Crystal record: PdMg3 (Pm-3m)

PdMg3 was modelled from PdCd3 (Pm-3m) by replacing Cd by Mg.

We optimised the atoms and lattice with plane-wave PBEsol in Quantum ESPRESSO, keeping the symmetry. For comparison we relaxed it with the machine-learned potential PET-OMat-S, LAK (VASP) and PBE (GPAW).

Computing times, on virtual CPUs of a shared server
Method | k-points | One run
PBEsol (Quantum ESPRESSO) | 9×9×9 | 74 s on 1 CPU
PBE (GPAW) | 9×9×9 | not given
LAK (VASP) | 9×9×9 | not given
PET-OMat-S | n/a | under 1 s on 1 CPU
One run is the wall time to compute the 4-atom cell from scratch, at fixed geometry with those k-points, plus any analysis of its bands, orbitals and charges, which differs between methods.

The density of states is a broadened average over interpolated bands, and can be 20% or more from the value at the Fermi level itself. The Fermi velocity is from interpolated bands, which at times puts it 10 to 20% too low.

Property | PBEsol | PET-OMat-S | LAK | PBE
Formation energy (eV/atom) | −0.341 | −0.351 | −0.325 | −0.358
Volume per atom (Å³) | 17.93 | 18.63 | 18.61 | 18.54
Bulk modulus (GPa) | 67 | 61 | 62 | 62
Density of states at E_F (states/eV per atom) | 0.32 | n/a | 0.30 | 0.33
Shear modulus (GPa) | 31 | 21 | 28 | 29
Highest phonon at Γ (cm⁻¹) | 325 | 305 | 319 | n/a
Mean Fermi velocity (10⁵ m/s) | 9.9 | n/a | 10.5 | 9.9

It has no band gap in PBEsol.

At 0 K, PBEsol finds no imaginary vibration at the zone centre, though PET-OMat-S finds it unstable, with imaginary vibration in a supercell of 32 atoms (down to 44i cm⁻¹).

{"space_group": "Pm-3m (No. 221)", "abc_angstrom": [4.154, 4.154, 4.154], "angles": [90, 90, 90], "sites": [["Pd", "1a", 0, 0, 0], ["Mg", "3c", 0, 0.5, 0.5]]}